Relaxed structures: In3Ga3N4As2

One point defect at a time was put into In3Ga3N4As2: As-on-Ga antisite (site 2 of 3); In vacancy (site 2 of 3). The perfect cell has 36 atoms. Its lattice was held, and the atoms relaxed.

A neutral As-on-Ga antisite (site 2 of 3) in In3Ga3N4As2 (P3m1), 36-atom cell, relaxed in r2SCAN:
{"group": "P31m", "cell": {"a": 6.207, "c": 18.323}, "sites": [["As", "1a", 0, 0, 0.2203], ["As", "1a", 0, 0, 0.5513], ["As", "1a", 0, 0, 0.686], ["As", "2b", "1/3", "2/3", 0.2205], ["As", "2b", "1/3", "2/3", 0.5478], ["Ga", "1a", 0, 0, 0.3556], ["Ga", "2b", "1/3", "2/3", 0.3563], ["Ga", "2b", "1/3", "2/3", 0.6822], ["Ga", "3c", 0, 0.6649, 0.4901], ["In", "1a", 0, 0, 0.984], ["In", "2b", "1/3", "2/3", 0.986], ["In", "3c", 0, 0.6627, 0.8293], ["In", "3c", 0, 0.6669, 0.141], ["N", "1a", 0, 0, 0.8651], ["N", "2b", "1/3", "2/3", 0.8685], ["N", "3c", 0, 0.6241, 0.7106], ["N", "3c", 0, 0.6679, 0.0243], ["N", "3c", 0, 0.6698, 0.3829]]}

A neutral As-on-Ga antisite (site 2 of 3) in In3Ga3N4As2 (P3m1), 36-atom cell, relaxed in PBEsol:
{"group": "P31m", "cell": {"a": 6.167, "c": 18.399}, "sites": [["As", "1a", 0, 0, 0.2208], ["As", "1a", 0, 0, 0.5522], ["As", "1a", 0, 0, 0.688], ["As", "2b", "1/3", "2/3", 0.2208], ["As", "2b", "1/3", "2/3", 0.5491], ["Ga", "1a", 0, 0, 0.3567], ["Ga", "2b", "1/3", "2/3", 0.357], ["Ga", "2b", "1/3", "2/3", 0.6834], ["Ga", "3c", 0, 0.6653, 0.4892], ["In", "1a", 0, 0, 0.9832], ["In", "2b", "1/3", "2/3", 0.9853], ["In", "3c", 0, 0.6627, 0.8297], ["In", "3c", 0, 0.6671, 0.1393], ["N", "1a", 0, 0, 0.8649], ["N", "2b", "1/3", "2/3", 0.8684], ["N", "3c", 0, 0.6288, 0.711], ["N", "3c", 0, 0.6679, 0.0236], ["N", "3c", 0, 0.669, 0.3826]]}

A neutral In vacancy (site 2 of 3) in In3Ga3N4As2 (P3m1), 36-atom cell, relaxed in r2SCAN:
35
Lattice="0 -6.2067 0 -5.3752 3.1034 0 0 0 -18.3232" pbc="T T T"
In -1.727 -1.035 -18.151
N -3.508 -2.089 -18.067
In -5.305 -0.878 -18.084
N -0.025 -3.944 -15.958
N -1.7 -0.852 -15.999
In -3.544 -1.91 -15.468
In -1.709 -5.065 -15.22
In -0.036 -1.947 -15.189
N -3.555 -4.006 -15.052
N -3.562 -1.769 -13.117
N -1.635 -5.099 -13.025
Ga -3.551 -3.929 -13.045
N -0.118 -1.994 -13.009
Ga -5.339 -0.898 -12.587
Ga -1.792 -0.894 -12.583
As -3.608 -4.081 -10.258
As -1.806 -0.946 -10.051
As -0.025 -4.052 -10.041
Ga -1.878 -5.061 -8.959
Ga -3.599 -2.077 -9.014
Ga -5.345 1.15 -8.953
N -3.6 -2.063 -7.07
N -1.86 -5.091 -6.986
N -0.012 -1.98 -6.976
Ga -0.022 -4.089 -6.552
Ga -3.613 -4.063 -6.48
Ga -1.847 -0.986 -6.515
As -4.972 -1.455 -4.178
As -2.373 -1.227 -4.103
As -3.764 -3.908 -3.828
In -0.335 -2.396 -2.951
In -1.784 0.93 -2.764
In -4.29 -3.475 -1.026
N -0.975 -5.523 -0.86
N -0.08 -2.16 -0.827

A neutral In vacancy (site 2 of 3) in In3Ga3N4As2 (P3m1), 36-atom cell, relaxed in PBEsol:
35
Lattice="0 -6.1665 0 -5.3404 3.0833 0 0 0 -18.3989" pbc="T T T"
In -1.696 -1.034 -18.226
In -5.252 -0.876 -18.16
N -3.467 -2.101 -18.109
N -1.675 -0.849 -16.075
N -0.014 -3.922 -16.033
In -3.509 -1.906 -15.555
In -1.683 -5.038 -15.285
In -0.027 -1.94 -15.254
N -3.52 -3.986 -15.116
N -3.529 -1.764 -13.18
N -1.625 -5.056 -13.082
Ga -3.519 -3.904 -13.114
N -0.094 -1.97 -13.067
Ga -5.291 -0.888 -12.65
Ga -1.773 -0.885 -12.648
As -3.596 -4.054 -10.32
As -0.034 -4.02 -10.097
As -1.801 -0.936 -10.11
Ga -1.882 -5.022 -8.975
Ga -3.583 -2.064 -9.028
Ga -5.316 1.151 -8.964
N -3.585 -2.033 -7.087
N -1.858 -5.052 -7.007
N -0.025 -1.958 -6.991
Ga -0.036 -4.049 -6.577
Ga -3.599 -4.027 -6.503
Ga -1.842 -0.965 -6.529
As -4.973 -1.47 -4.204
As -2.391 -1.235 -4.114
As -3.767 -3.864 -3.851
In -0.355 -2.393 -2.948
In -1.799 0.918 -2.751
In -4.23 -3.451 -1.053
N -0.947 -5.492 -0.867
N -0.062 -2.152 -0.834
